Tetragonal Ag2ZnGeTe4 from first principles

This crystal was built from Cu2ZnGeTe4 (I-4) by replacing Cu by Ag.

How was it computed?
We optimised the atoms and lattice with plane-wave r2SCAN in our DFT code, keeping the symmetry. We then ran the hybrid HSE06 (our DFT code) on the result.

Computing times, on virtual CPUs of a shared AMD EPYC server
Method | k-points | One run
r2SCAN (our DFT code) | 6×6×6 | 2.3 min on 1 CPU
LAK (VASP) | 6×6×6 | not given
revM11 (VASP) | 3×3×3 | not given
HSE06 (our DFT code) | 3×3×3 | 63 s on 2 CPUs
One run is the wall time to compute the 8-atom cell from scratch, at fixed geometry with those k-points, plus any analysis of its bands, orbitals and charges, which differs between methods. Semilocal runs correct the energies, forces and stresses of HSE06 (our DFT code) for a coarse k-mesh, and a single run's time leaves them out.

Spin-orbit coupling is left out of the properties listed below, though the crystal holds Te. For the thermal conductivity, force constants were fitted to randomly displaced supercells, with k-meshes of their own, for the phonons' Boltzmann equation with three-phonon, four-phonon and isotope scattering. The crystal is perfect, ordered and at its 0 K volume, and conduction and scattering by electrons are left out. With r2SCAN or PBEsol, half of about 90 measured crystals came within a fifth and nine in ten within a factor of 2, not counting the softest and most anharmonic, for which no value is given. Heat that tunnels between modes is added, by Wigner's formula. Where a gap was too narrow for Born charges, long-range dipole forces are left out, which in tests changed a value by up to about 10%. A learned potential lacks long-range dipole forces, and is typically 10 to 25% from DFT. The HSE06 k-mesh is coarse, which can put its gap about 0.1 eV off.

Where are the atoms?
Tetragonal, I-4 (No. 82), with a = 6.355 Å, c = 12.098 Å
Ag 2a (0, 0, 0), 2d (1/2, 0, 1/4)
Zn 2b (0, 0, 1/2)
Ge 2c (0, 1/2, 1/4)
Te 8g (0.230, 0.254, 0.3757)

What does the calculation predict?
Band gap (eV): r2SCAN gives 0.41, HSE06 gives 0.87
Formation energy (eV/atom): r2SCAN gives −0.221
Volume per atom (Å³): r2SCAN gives 30.54
Mean lattice thermal conductivity at 300 K (W/(m K)): r2SCAN gives 1.53

In r2SCAN the valence edge is mainly Te p. revM11 typically makes a semiconductor's gap 4.3 eV too wide. The hybrid revM11 in the program VASP disagrees on the band gap, giving 4.80 eV. PBEsol in our DFT code disagrees on the band gap, giving 0.00 eV.

What is known of its stability?
At 0 K, r2SCAN finds no imaginary vibration at the zone centre.